Relaxed structures: WMo3S6Te2

One point defect at a time was put into WMo3S6Te2: S vacancy (site 2 of 6); S vacancy (site 6 of 6); Te vacancy (next to 3 Mo). The perfect cell has 24 atoms. Its lattice was held, and the atoms relaxed.

A neutral S vacancy (site 2 of 6) in WMo3S6Te2 (Pm), 24-atom cell, relaxed in r2SCAN+rVV10:
23
Lattice="5.6135 3.2657 -0.0008 -5.6135 3.2657 0.0008 -0.0018 -3.2657 13.1561" pbc="T T T"
Te -1.873 3.251 1.458
Te 3.741 3.28 1.457
S 0.97 1.633 1.859
S 0.981 4.898 1.86
W -0.829 1.633 3.369
Mo 1.837 3.246 3.374
Mo -3.777 3.286 3.374
W -0.872 4.898 3.385
S -1.823 0.003 4.853
S -4.667 1.633 4.924
S -1.823 3.263 4.853
Te 1.849 0.007 7.987
Te 1.849 3.259 7.987
S -0.96 1.633 8.394
S 4.653 1.633 8.388
Mo 0.881 -1.633 9.916
Mo -1.863 -0.001 9.919
Mo 3.751 0.001 9.918
Mo 0.879 1.633 9.925
S -3.765 0.002 11.406
S 1.848 -0.002 11.405
S -0.96 -1.633 11.465
S -0.966 1.633 11.467

A neutral S vacancy (site 2 of 6) in WMo3S6Te2 (Pm), 24-atom cell, relaxed in rVV10:
23
Lattice="5.6888 3.3118 -0.0019 -5.6888 3.3118 0.0019 -0.0046 -3.3118 13.1474" pbc="T T T"
Te -1.906 3.299 1.423
Te 3.783 3.324 1.421
S 0.975 1.656 1.838
S 0.982 4.968 1.84
W -0.846 1.656 3.373
Mo -3.837 3.332 3.376
Mo 1.852 3.291 3.374
W -0.893 4.968 3.391
S -1.858 0.004 4.876
S -4.737 1.656 4.947
S -1.858 3.308 4.876
Te 1.879 0.008 7.947
Te 1.879 3.304 7.947
S -0.968 1.656 8.37
S 4.721 1.656 8.363
Mo 0.898 -1.656 9.913
Mo -1.882 -0.001 9.916
Mo 3.807 0.001 9.914
Mo 0.897 1.656 9.924
S -3.811 0.002 11.423
S 1.878 -0.002 11.421
S -0.966 -1.656 11.483
S -0.972 1.656 11.485

A neutral S vacancy (site 6 of 6) in WMo3S6Te2 (Pm), 24-atom cell, relaxed in r2SCAN+rVV10:
23
Lattice="5.6135 3.2657 -0.0008 -5.6135 3.2657 0.0008 -0.0018 -3.2657 13.1561" pbc="T T T"
Te -1.945 3.266 1.414
Te 3.656 3.266 1.41
S 0.866 1.632 1.814
S 0.866 4.899 1.814
W -0.962 1.631 3.347
Mo -3.846 3.266 3.343
Mo 1.764 3.266 3.345
W -0.962 4.9 3.347
S -1.932 0 4.829
S -1.929 3.266 4.828
S -4.744 1.635 4.9
S 0.87 1.631 4.899
Te 1.946 0 8.047
Te 1.911 3.266 8.038
S 4.765 1.602 8.427
S -0.849 1.664 8.428
Mo 3.83 0 9.947
Mo 0.98 -1.608 9.953
Mo -1.765 0 9.951
Mo 0.98 1.608 9.953
S -3.663 0 11.42
S -0.875 -1.623 11.49
S -0.875 1.623 11.49

A neutral S vacancy (site 6 of 6) in WMo3S6Te2 (Pm), 24-atom cell, relaxed in rVV10:
23
Lattice="5.6888 3.3118 -0.0019 -5.6888 3.3118 0.0019 -0.0046 -3.3118 13.1474" pbc="T T T"
Te -1.976 3.312 1.38
Te 3.699 3.312 1.373
S 0.874 1.655 1.794
S 0.874 4.969 1.794
W -0.979 1.654 3.35
Mo -3.901 3.312 3.346
Mo 1.784 3.312 3.346
W -0.979 4.969 3.35
S -1.962 0 4.852
S -4.81 1.658 4.924
S 0.878 1.654 4.922
S -1.957 3.312 4.851
Te 1.973 0 8.005
Te 1.941 3.312 7.998
S 4.828 1.626 8.403
S -0.861 1.686 8.405
Mo 0.997 -1.629 9.95
Mo 3.88 0 9.944
Mo 0.997 1.629 9.95
Mo -1.787 0 9.95
S -3.713 0 11.435
S -0.883 -1.647 11.506
S -0.883 1.647 11.506

A neutral Te vacancy (next to 3 Mo) in WMo3S6Te2 (Pm), 24-atom cell, relaxed in r2SCAN+rVV10:
23
Lattice="5.6135 3.2657 -0.0008 -5.6135 3.2657 0.0008 -0.0018 -3.2657 13.1561" pbc="T T T"
Te -1.906 3.266 1.467
Te 3.707 3.266 1.473
S 0.905 1.635 1.867
S 0.905 4.897 1.867
W -0.922 1.636 3.407
Mo -3.806 3.266 3.394
Mo 1.806 3.266 3.4
W -0.922 4.896 3.407
S -1.891 0 4.885
S -1.898 3.266 4.891
S -4.701 1.639 4.954
S 0.913 1.627 4.953
Te 1.911 3.266 7.975
S -0.917 1.618 8.37
S 4.697 1.647 8.369
Mo 0.95 -1.578 9.893
Mo -1.817 0 9.905
Mo 3.756 0 9.895
Mo 0.95 1.578 9.893
S -0.892 -1.67 11.432
S -3.756 0 11.366
S 1.902 0 11.4
S -0.892 1.67 11.432

A neutral Te vacancy (next to 3 Mo) in WMo3S6Te2 (Pm), 24-atom cell, relaxed in rVV10:
23
Lattice="5.6888 3.3118 -0.0019 -5.6888 3.3118 0.0019 -0.0046 -3.3118 13.1474" pbc="T T T"
Te -1.938 3.312 1.433
Te 3.75 3.312 1.439
S 0.911 1.658 1.849
S 0.911 4.966 1.849
W -0.939 1.66 3.411
Mo -3.863 3.312 3.398
Mo 1.824 3.312 3.402
W -0.939 4.964 3.411
S -1.921 0 4.907
S -1.93 3.312 4.917
S 0.92 1.649 4.978
S -4.769 1.663 4.98
Te 1.938 3.312 7.932
S -0.926 1.642 8.338
S 4.762 1.67 8.336
Mo 0.966 -1.599 9.882
Mo -1.837 0 9.896
Mo 3.81 0 9.884
Mo 0.966 1.599 9.882
S -0.9 -1.692 11.443
S -3.801 0 11.375
S 1.931 0 11.41
S -0.9 1.692 11.443
